Triclinic Cd2HgSnTe4 from first principles

This crystal was derived from Cd2HgZnTe4 (Cm; itself made from HgTe by substitution) by replacing Zn by Mg, then replacing Mg by Sn.

Structure relaxed by HSE06 in the program VASP. Relaxed separately: r2SCAN (VASP) and the machine-learned potential PET-OMat-S.

Computing times, on virtual CPUs of a shared Intel Xeon server
Method | k-points | One run
HSE06 (VASP) | 4×4×2 | not given
r2SCAN (VASP) | 6×6×4 | not given
SCAN+rVV10 (VASP) | 6×6×4 | not given
GLLB-SC (GPAW) | 6×6×4 | 6.5 min on 2 CPUs
r2SCANh (VASP) | 4×4×2 | not given
PET-OMat-S | n/a | under 1 s on 1 CPU
One run is the wall time to compute the 8-atom cell from scratch, at fixed geometry with those k-points, plus any analysis of its bands, orbitals and charges, which differs between methods. Semilocal runs correct the energies, forces and stresses of HSE06 (VASP) for a coarse k-mesh, and a single run's time leaves them out.

An atom moved by 1.1 Å as the cell relaxed, so its bonds may not be those that it was built with. The cell's proportions changed by 33% as it relaxed. Spin-orbit coupling is left out of the properties listed below, though the crystal holds Hg and Te. The HSE06 k-mesh is coarse, which can put its gap about 0.05 eV off.

data_Cd2HgSnTe4
_symmetry_space_group_name_H-M 'P1'
_symmetry_Int_Tables_number 1
_cell_length_a 4.546
_cell_length_b 7.652
_cell_length_c 7.889
_cell_angle_alpha 92.3
_cell_angle_beta 91.48
_cell_angle_gamma 94.5
loop_
_atom_site_label
_atom_site_fract_x
_atom_site_fract_y
_atom_site_fract_z
Sn1 0.409 0.4374 0.7917
Cd1 0.971 0.0215 0.978
Cd2 0.7905 0.4994 0.2669
Te1 0.951 0.648 0.9538
Te2 0.3258 0.6153 0.4638
Te3 0.9156 0.1429 0.6472
Te4 0.5053 0.15 0.1649
Hg1 0.3818 0.9855 0.4836

Property | Method and value
Band gap (eV) | HSE06 gives 0.90, r2SCAN gives 0.64
Formation energy (eV/atom) | HSE06 gives −0.362, r2SCAN gives −0.335, PET-OMat-S gives −0.289
Volume per atom (Å³) | HSE06 gives 34.16, r2SCAN gives 34.18, PET-OMat-S gives 35.39
Bulk modulus (GPa) | PET-OMat-S gives 21

In HSE06 the gap is indirect. PBEsol in the program VASP disagrees on the band gap, giving 0.39 eV.

At 0 K, PET-OMat-S finds no imaginary vibration in a supercell of 64 atoms.